Relaxed structures: Bi4Se3

In Bi4Se3, one Bi atom in 16 (6-fold site) was replaced by Sn, Sb or Pb. All runs used one cell of 28 atoms, in which the atoms and the lattice relaxed.

Sn substituting for Bi (6-fold site) in Bi4Se3 (R-3m), 1 in 16, relaxed in PBE+D3(BJ) (VASP):
{"group": "R3m", "cell": {"a": 8.465, "c": 40.13}, "sites": [["Bi", "3a", 0, 0, 0.2108], ["Bi", "3a", 0, 0, 0.3566], ["Bi", "3a", 0, 0, 0.644], ["Bi", "9b", 0.0002, 0.5001, 0.3556], ["Bi", "9b", 0.1668, 0.3336, 0.5463], ["Bi", "9b", 0.1675, 0.3349, 0.1201], ["Bi", "9b", 0.168, 0.3359, 0.9776], ["Se", "3a", 0, 0, 0.0819], ["Se", "3a", 0, 0, 0.5], ["Se", "3a", 0, 0, 0.9184], ["Se", "9b", 0.1671, 0.3342, 0.4154], ["Se", "9b", 0.1674, 0.3348, 0.2514], ["Se", "9b", 0.1677, 0.3353, 0.8339], ["Sn", "3a", 0, 0, 0.7873]]}

Sn substituting for Bi (6-fold site) in Bi4Se3 (R-3m), 1 in 16, relaxed in r2SCAN+D3(BJ) (VASP):
{"group": "R3m", "cell": {"a": 8.461, "c": 41.086}, "sites": [["Bi", "3a", 0, 0, 0.3551], ["Bi", "3a", 0, 0, 0.6445], ["Bi", "3a", 0, 0, 0.7903], ["Bi", "9b", 0.0017, 0.5008, 0.2124], ["Bi", "9b", 0.0018, 0.5009, 0.3547], ["Bi", "9b", 0.1668, 0.3337, 0.9786], ["Bi", "9b", 0.1669, 0.3338, 0.1212], ["Se", "3a", 0, 0, 0.084], ["Se", "3a", 0, 0, 0.5001], ["Se", "3a", 0, 0, 0.9158], ["Se", "9b", 0.0005, 0.5002, 0.9157], ["Se", "9b", 0.0032, 0.5016, 0.0842], ["Se", "9b", 0.0041, 0.5021, 0.4993], ["Sn", "3a", 0, 0, 0.2121]]}

Sb substituting for Bi (6-fold site) in Bi4Se3 (R-3m), 1 in 16, relaxed in PBE+D3(BJ) (VASP):
{"group": "R3m", "cell": {"a": 8.545, "c": 39.348}, "sites": [["Bi", "3a", 0, 0, 0.212], ["Bi", "3a", 0, 0, 0.3567], ["Bi", "3a", 0, 0, 0.6442], ["Bi", "9b", 0.0008, 0.5004, 0.3555], ["Bi", "9b", 0.001, 0.5005, 0.7868], ["Bi", "9b", 0.1667, 0.3334, 0.5464], ["Bi", "9b", 0.1675, 0.3351, 0.9783], ["Sb", "3a", 0, 0, 0.7866], ["Se", "3a", 0, 0, 0.0815], ["Se", "3a", 0, 0, 0.4998], ["Se", "3a", 0, 0, 0.9184], ["Se", "9b", 0.0005, 0.5002, 0.9181], ["Se", "9b", 0.0009, 0.5004, 0.4995], ["Se", "9b", 0.1718, 0.3436, 0.4157]]}

Sb substituting for Bi (6-fold site) in Bi4Se3 (R-3m), 1 in 16, relaxed in r2SCAN+D3(BJ) (VASP):
{"group": "R3m", "cell": {"a": 8.529, "c": 40.463}, "sites": [["Bi", "3a", 0, 0, 0.3548], ["Bi", "3a", 0, 0, 0.6444], ["Bi", "3a", 0, 0, 0.789], ["Bi", "9b", 0.0014, 0.5007, 0.3542], ["Bi", "9b", 0.167, 0.334, 0.9787], ["Bi", "9b", 0.1671, 0.3342, 0.121], ["Bi", "9b", 0.1679, 0.3358, 0.5453], ["Sb", "3a", 0, 0, 0.2135], ["Se", "3a", 0, 0, 0.0841], ["Se", "3a", 0, 0, 0.5003], ["Se", "3a", 0, 0, 0.9161], ["Se", "9b", 0.0015, 0.5007, 0.0842], ["Se", "9b", 0.0036, 0.5018, 0.5004], ["Se", "9b", 0.012, 0.506, 0.9154]]}

Pb substituting for Bi (6-fold site) in Bi4Se3 (R-3m), 1 in 16, relaxed in PBE+D3(BJ) (VASP):
{"group": "R3m", "cell": {"a": 8.486, "c": 40.183}, "sites": [["Bi", "3a", 0, 0, 0.2122], ["Bi", "3a", 0, 0, 0.3556], ["Bi", "3a", 0, 0, 0.6444], ["Bi", "9b", 0.1668, 0.3336, 0.5462], ["Bi", "9b", 0.1669, 0.3337, 0.6889], ["Bi", "9b", 0.167, 0.3341, 0.9774], ["Bi", "9b", 0.168, 0.3359, 0.12], ["Pb", "3a", 0, 0, 0.7874], ["Se", "3a", 0, 0, 0.082], ["Se", "3a", 0, 0, 0.5001], ["Se", "3a", 0, 0, 0.9181], ["Se", "9b", 0.0087, 0.5043, 0.0815], ["Se", "9b", 0.1682, 0.3365, 0.2515], ["Se", "9b", 0.1696, 0.3392, 0.8346]]}

Pb substituting for Bi (6-fold site) in Bi4Se3 (R-3m), 1 in 16, relaxed in r2SCAN+D3(BJ) (VASP):
{"group": "R3m", "cell": {"a": 8.482, "c": 41.112}, "sites": [["Bi", "3a", 0, 0, 0.2112], ["Bi", "3a", 0, 0, 0.3547], ["Bi", "3a", 0, 0, 0.6452], ["Bi", "9b", 0.1667, 0.3334, 0.5454], ["Bi", "9b", 0.1668, 0.3335, 0.688], ["Bi", "9b", 0.1669, 0.3338, 0.9784], ["Bi", "9b", 0.1683, 0.3367, 0.1207], ["Pb", "3a", 0, 0, 0.7885], ["Se", "3a", 0, 0, 0.0842], ["Se", "3a", 0, 0, 0.5001], ["Se", "3a", 0, 0, 0.9158], ["Se", "9b", 0.0097, 0.5049, 0.0837], ["Se", "9b", 0.1684, 0.3368, 0.2493], ["Se", "9b", 0.1696, 0.3393, 0.8347]]}
